Relaxed structures: Ga2Se3

One point defect at a time was put into Ga2Se3: Se vacancy (site 1 of 3); Se vacancy (site 3 of 3); Se interstitial. The perfect cell has 30 atoms. Its lattice was held, and the atoms relaxed.

Ga2Se3 (C2/m), relaxed in r2SCAN+D4:
{"group": "C2/m", "cell": {"a": 13.529, "b": 3.691, "c": 10.189, "beta": 97.48}, "sites": [["Ga", "4i", 0.1674, 0, 0.4137], ["Ga", "4i", 0.1751, 0.5, 0.0673], ["Se", "4i", 0.0921, 0.5, 0.2552], ["Se", "4i", 0.1397, 0, 0.9128], ["Se", "4i", 0.1523, 0.5, 0.586]]}

A neutral Se vacancy (site 1 of 3) in Ga2Se3 (C2/m), 30-atom cell, relaxed in r2SCAN+D3(BJ):
29
Lattice="6.7366 -5.5359 -0.1871 -6.7366 -5.5359 0.1871 1.0394 0 -10.1134" pbc="T T T"
Ga 3.249 -5.536 -9.579
Ga -3.459 -6.871 -9.406
Se 5.717 -5.536 -9.432
Ga -3.459 -4.201 -9.406
Se -0.958 -7.394 -9.105
Se -0.958 -3.678 -9.105
Se 2.053 -9.268 -7.583
Se 1.971 -5.536 -7.61
Se 2.053 -1.804 -7.583
Ga 2.847 -7.392 -6.04
Ga 2.847 -3.68 -6.04
Se -1.447 -9.241 -5.884
Se -1.447 -1.831 -5.884
Ga -3.909 -5.536 -5.788
Se -1.43 -5.536 -5.762
Se 2.451 -5.536 -4.294
Ga 4.883 -5.536 -4.321
Se 2.465 -9.218 -4.231
Se 2.465 -1.854 -4.231
Ga -1.843 -7.445 -4.117
Ga -1.843 -3.626 -4.117
Se -0.995 -9.234 -2.525
Se -0.923 -5.536 -2.547
Se -0.995 -1.838 -2.525
Se 1.922 -7.59 -0.9
Se 1.922 -3.482 -0.9
Ga 4.356 -7.437 -0.814
Ga 4.356 -3.635 -0.814
Ga -1.531 -5.536 -0.35

A neutral Se vacancy (site 1 of 3) in Ga2Se3 (C2/m), 30-atom cell, relaxed in rVV10:
29
Lattice="6.7793 -5.6675 -0.1888 -6.7793 -5.6675 0.1888 1.0478 0 -10.1392" pbc="T T T"
Ga 3.238 -5.667 -9.665
Ga -3.545 -7.045 -9.485
Ga -3.545 -4.29 -9.485
Se 5.761 -5.667 -9.398
Se -0.995 -7.576 -9.05
Se -0.995 -3.759 -9.05
Se 1.888 -5.667 -7.68
Se 1.958 -9.493 -7.607
Se 1.958 -1.842 -7.607
Ga 2.824 -7.574 -6.078
Ga 2.824 -3.761 -6.078
Se -1.46 -9.455 -5.953
Se -1.46 -1.88 -5.953
Ga -3.96 -5.667 -5.784
Se -1.412 -5.667 -5.783
Ga 4.944 -5.667 -4.35
Se 2.452 -5.667 -4.289
Se 2.48 -9.442 -4.185
Se 2.48 -1.893 -4.185
Ga -1.818 -7.63 -4.105
Ga -1.818 -3.705 -4.105
Se -0.892 -9.461 -2.522
Se -0.836 -5.667 -2.51
Se -0.892 -1.874 -2.522
Se 1.953 -7.758 -1.008
Se 1.953 -3.577 -1.008
Ga 4.436 -7.616 -0.792
Ga 4.436 -3.719 -0.792
Ga -1.444 -5.667 -0.252

A neutral Se vacancy (site 1 of 3) in Ga2Se3 (C2/m), 30-atom cell, relaxed in r2SCAN+D4:
29
Lattice="6.7621 -5.5364 -0.1881 -6.7621 -5.5364 0.1881 1.0442 0 -10.1349" pbc="T T T"
Ga 3.264 -5.536 -9.599
Se 5.734 -5.536 -9.458
Ga -3.466 -6.872 -9.421
Ga -3.466 -4.201 -9.421
Se -0.962 -7.394 -9.129
Se -0.962 -3.678 -9.129
Se 2.071 -9.269 -7.598
Se 1.988 -5.536 -7.629
Se 2.071 -1.804 -7.598
Ga 2.864 -7.392 -6.055
Ga 2.864 -3.681 -6.055
Se -1.455 -9.241 -5.891
Se -1.455 -1.831 -5.891
Ga -3.918 -5.536 -5.799
Se -1.439 -5.536 -5.768
Se 2.463 -5.536 -4.311
Ga 4.895 -5.536 -4.33
Se 2.478 -9.218 -4.245
Se 2.478 -1.855 -4.245
Ga -1.855 -7.446 -4.124
Ga -1.855 -3.627 -4.124
Se -0.931 -5.536 -2.552
Se -1.011 -9.234 -2.53
Se -1.011 -1.839 -2.53
Se 1.933 -7.592 -0.897
Se 1.933 -3.481 -0.897
Ga 4.367 -7.438 -0.818
Ga 4.367 -3.634 -0.818
Ga -1.54 -5.536 -0.354

A neutral Se vacancy (site 3 of 3) in Ga2Se3 (C2/m), 30-atom cell, relaxed in r2SCAN+D3(BJ):
29
Lattice="6.7366 -5.5359 -0.1871 -6.7366 -5.5359 0.1871 1.0394 0 -10.1134" pbc="T T T"
Ga 3.345 -5.536 -9.497
Ga -3.361 -7.287 -9.371
Se 5.831 -5.536 -9.37
Ga -3.361 -3.785 -9.371
Se -0.933 -7.298 -9.241
Se -0.933 -3.773 -9.241
Se 1.941 -5.536 -7.605
Se 2.126 -9.269 -7.528
Se 2.126 -1.803 -7.528
Ga 2.802 -7.351 -6.054
Ga 2.802 -3.721 -6.054
Se -1.474 -9.25 -5.925
Se -1.474 -1.822 -5.925
Ga -3.828 -5.536 -5.692
Se -1.28 -5.536 -5.265
Ga 4.916 -5.536 -4.333
Se 2.418 -9.197 -4.194
Se 2.483 -5.536 -4.247
Se 2.418 -1.874 -4.194
Ga -1.933 -7.623 -4.122
Ga -1.933 -3.449 -4.122
Se -0.954 -9.18 -2.523
Se -0.954 -1.892 -2.523
Ga -2.105 -5.536 -1.24
Se 1.966 -7.38 -0.912
Se 1.966 -3.692 -0.912
Ga 4.446 -7.431 -0.731
Se -5.052 -5.536 -0.715
Ga 4.446 -3.641 -0.731

A neutral Se vacancy (site 3 of 3) in Ga2Se3 (C2/m), 30-atom cell, relaxed in rVV10:
29
Lattice="6.7793 -5.6675 -0.1888 -6.7793 -5.6675 0.1888 1.0478 0 -10.1392" pbc="T T T"
Ga 3.328 -5.667 -9.548
Ga -3.418 -7.467 -9.402
Ga -3.418 -3.868 -9.402
Se 5.872 -5.667 -9.336
Se -0.941 -7.461 -9.213
Se -0.941 -3.874 -9.213
Se 1.852 -5.667 -7.646
Se 2.03 -9.49 -7.546
Se 2.03 -1.845 -7.546
Ga 2.782 -7.523 -6.079
Ga 2.782 -3.812 -6.079
Se -1.482 -9.464 -5.998
Se -1.482 -1.871 -5.998
Ga -3.882 -5.667 -5.679
Se -1.243 -5.667 -5.318
Ga 4.984 -5.667 -4.361
Se 2.491 -5.667 -4.218
Se 2.455 -9.419 -4.136
Ga -1.89 -7.803 -4.134
Ga -1.89 -3.532 -4.134
Se 2.455 -1.916 -4.136
Se -0.851 -9.393 -2.52
Se -0.851 -1.942 -2.52
Ga -2.131 -5.667 -1.255
Se 1.992 -7.557 -0.975
Se 1.992 -3.778 -0.975
Se -5.09 -5.667 -0.764
Ga -2.252 -9.391 -0.518
Ga -2.252 -1.944 -0.518

A neutral Se vacancy (site 3 of 3) in Ga2Se3 (C2/m), 30-atom cell, relaxed in r2SCAN+D4:
29
Lattice="6.7621 -5.5364 -0.1881 -6.7621 -5.5364 0.1881 1.0442 0 -10.1349" pbc="T T T"
Ga 3.363 -5.536 -9.517
Ga -3.363 -7.292 -9.387
Se 5.851 -5.536 -9.393
Ga -3.363 -3.781 -9.387
Se -0.935 -7.279 -9.295
Se -0.935 -3.793 -9.295
Se 1.965 -5.536 -7.62
Se 2.152 -9.271 -7.545
Se 2.152 -1.801 -7.545
Ga 2.826 -7.352 -6.066
Ga 2.826 -3.721 -6.066
Se -1.479 -9.241 -5.923
Se -1.479 -1.832 -5.923
Ga -3.832 -5.536 -5.702
Se -1.288 -5.536 -5.263
Se 2.502 -5.536 -4.261
Ga 4.935 -5.536 -4.345
Se 2.427 -9.197 -4.21
Se 2.427 -1.876 -4.21
Ga -1.946 -7.613 -4.108
Ga -1.946 -3.459 -4.108
Se -0.964 -9.184 -2.525
Se -0.964 -1.889 -2.525
Ga -2.233 -5.536 -1.249
Se 1.98 -7.381 -0.91
Se 1.98 -3.692 -0.91
Ga 4.461 -7.432 -0.736
Se -5.047 -5.536 -0.717
Ga 4.461 -3.641 -0.736

A neutral Se interstitial in Ga2Se3 (C2/m), 30-atom cell, relaxed in r2SCAN+D3(BJ):
31
Lattice="6.7366 -5.5359 -0.1871 -6.7366 -5.5359 0.1871 1.0394 0 -10.1134" pbc="T T T"
Ga 3.235 -5.536 -9.714
Ga 3.074 -9.096 -9.511
Se 5.699 -5.536 -9.458
Ga 3.074 -1.976 -9.511
Se -1.216 -7.394 -9.081
Se -1.216 -3.678 -9.081
Se 1.652 -8.568 -7.702
Se 1.652 -2.504 -7.702
Se 2.178 -5.536 -7.641
Se -5.135 -5.536 -7.242
Ga 2.99 -7.346 -6.022
Ga 2.99 -3.726 -6.022
Se -1.332 -9.216 -5.83
Se -1.332 -1.856 -5.83
Se -1.305 -5.536 -5.654
Ga -3.764 -5.536 -5.347
Se 2.529 -5.536 -4.312
Ga 4.995 -5.536 -4.311
Se 2.579 -9.132 -4.181
Se 2.579 -1.94 -4.181
Ga -1.708 -7.41 -3.985
Ga -1.708 -3.662 -3.985
Se -0.907 -9.23 -2.475
Se -0.907 -1.842 -2.475
Se -1.091 -5.536 -2.292
Se 1.928 -7.382 -1.149
Se 1.928 -3.69 -1.149
Ga 4.369 -7.429 -0.82
Ga 4.369 -3.643 -0.82
Se -5.045 -5.536 -0.629
Ga -2.571 -5.536 -0.494

A neutral Se interstitial in Ga2Se3 (C2/m), 30-atom cell, relaxed in rVV10:
31
Lattice="6.7793 -5.6675 -0.1888 -6.7793 -5.6675 0.1888 1.0478 0 -10.1392" pbc="T T T"
Ga 3.172 -5.667 -9.768
Ga 3.065 -9.317 -9.575
Ga 3.065 -2.018 -9.575
Se 5.69 -5.667 -9.418
Se -1.231 -7.569 -9.046
Se -1.231 -3.766 -9.046
Se 1.594 -8.774 -7.737
Se 2.038 -5.667 -7.672
Se 1.594 -2.561 -7.737
Se -5.225 -5.667 -7.251
Ga 2.972 -7.518 -6.031
Ga 2.972 -3.817 -6.031
Se -1.343 -9.443 -5.9
Se -1.343 -1.892 -5.9
Se -1.276 -5.667 -5.702
Ga -3.795 -5.667 -5.343
Se 2.533 -5.667 -4.273
Ga 5.062 -5.667 -4.328
Se 2.608 -9.358 -4.138
Se 2.608 -1.977 -4.138
Ga -1.665 -7.584 -3.989
Ga -1.665 -3.751 -3.989
Se -0.816 -9.451 -2.468
Se -0.816 -1.884 -2.468
Se -0.979 -5.667 -2.268
Se 1.95 -7.558 -1.221
Se 1.95 -3.777 -1.221
Ga 4.433 -7.6 -0.8
Ga 4.433 -3.735 -0.8
Se -5.066 -5.667 -0.707
Ga -2.535 -5.667 -0.472

A neutral Se interstitial in Ga2Se3 (C2/m), 30-atom cell, relaxed in r2SCAN+D4:
31
Lattice="6.7621 -5.5364 -0.1881 -6.7621 -5.5364 0.1881 1.0442 0 -10.1349" pbc="T T T"
Ga 3.257 -5.536 -9.736
Ga 3.091 -9.095 -9.529
Se 5.723 -5.536 -9.484
Ga 3.091 -1.978 -9.529
Se -1.223 -7.396 -9.102
Se -1.223 -3.677 -9.102
Se 1.665 -8.567 -7.72
Se 2.204 -5.536 -7.66
Se 1.665 -2.505 -7.72
Se -5.153 -5.536 -7.256
Ga 3.007 -7.348 -6.038
Ga 3.007 -3.725 -6.038
Se -1.34 -9.215 -5.837
Se -1.34 -1.858 -5.837
Se -1.317 -5.536 -5.658
Ga -3.779 -5.536 -5.361
Se 2.543 -5.536 -4.33
Ga 5.009 -5.536 -4.321
Se 2.59 -9.132 -4.196
Se 2.59 -1.941 -4.196
Ga -1.722 -7.411 -3.99
Ga -1.722 -3.662 -3.99
Se -0.92 -9.23 -2.48
Se -0.92 -1.843 -2.48
Se -1.107 -5.536 -2.294
Se 1.94 -7.383 -1.149
Se 1.94 -3.69 -1.149
Ga 4.383 -7.43 -0.824
Ga 4.383 -3.643 -0.824
Se -5.06 -5.536 -0.621
Ga -2.585 -5.536 -0.492
